Crystal record: Bi5SbS4Te5 (Cm)

The starting structure is that of Bi2Te3 (R-3m), with 4/9 of the Te replaced by S and 1/6 of the Bi replaced by Sb in one ordered arrangement.

Method
The geometry is from r2SCAN+D3(BJ) (our DFT code, 500 eV cutoff) under symmetry constraints. Single-point runs followed with the hybrid HSE06+D3(BJ) (our DFT code).

Computing times, on virtual CPUs of a shared AMD EPYC server
Method | k-points | One run
r2SCAN+D3(BJ) (our DFT code) | 7×7×7 | 4.7 min on 8 CPUs
r2SCAN+D3(BJ) (VASP) | 7×7×7 | not given
r2SCAN (VASP) | 7×7×7 | not given
HSE06+D3(BJ) (our DFT code) | 4×4×4 | 1.7 min on 8 CPUs
HISS+SOC (our DFT code) | 4×4×4 | 17 min on 16 CPUs
One run is the wall time to compute the 15-atom cell from scratch, at fixed geometry with those k-points, plus any analysis of its bands, orbitals and charges, which differs between methods. Semilocal runs correct the energies, forces and stresses of HSE06+D3(BJ) (our DFT code) and HISS+SOC (our DFT code) for a coarse k-mesh, and a single run's time leaves them out.

Spin-orbit coupling is left out of the properties listed below, though the crystal holds Bi, Sb and Te. The formation energy's elemental references include the S8 molecule. The HSE06+D3(BJ) k-mesh is coarse, which can put its gap about 0.05 eV off.

Structure
The crystal is monoclinic (Cm). Its primitive cell in POSCAR format:
Bi5SbS4Te5
1.0
0 -4.2116 0
-10.1955 2.1058 -0.1647
-1.4554 2.1058 -10.8074
S Sb Te Bi
4 1 5 5
Direct
0.966 0.6526 0.2793
0.7062 0.342 0.0704
0.6278 0.6587 0.5968
0.369 0.3397 0.3983
0.8648 0.2117 0.518
0.9972 0.9903 0.0041
0.6677 0.0009 0.3345
0.2777 0.6173 0.9381
0.3381 0.0153 0.661
0.0501 0.3814 0.7188
0.203 0.21 0.1959
0.4681 0.786 0.1503
0.1313 0.7907 0.4719
0.5369 0.2093 0.8645
0.796 0.7938 0.7982

Properties
Property | Method and value
Band gap (eV) | r2SCAN+D3(BJ) gives 0.93, HSE06+D3(BJ) gives 1.14
Formation energy (eV/atom) | r2SCAN+D3(BJ) gives −0.292
Volume per atom (Å³) | r2SCAN+D3(BJ) gives 30.87
Harmonic-mean electron mass (m_e) | r2SCAN+D3(BJ) gives 0.189

In r2SCAN+D3(BJ) the valence edge is mainly Te p; the conduction edge is mainly Bi p and Sb p. The hybrid HISS+SOC in our DFT code disagrees on the band gap, giving 0.28 eV. rVV10 in our DFT code disagrees on the band gap, giving 0.47 eV.

Stability
At 0 K, the machine-learned potential PET-OMat-S+D3(BJ) finds no imaginary vibration in a supercell of 60 atoms.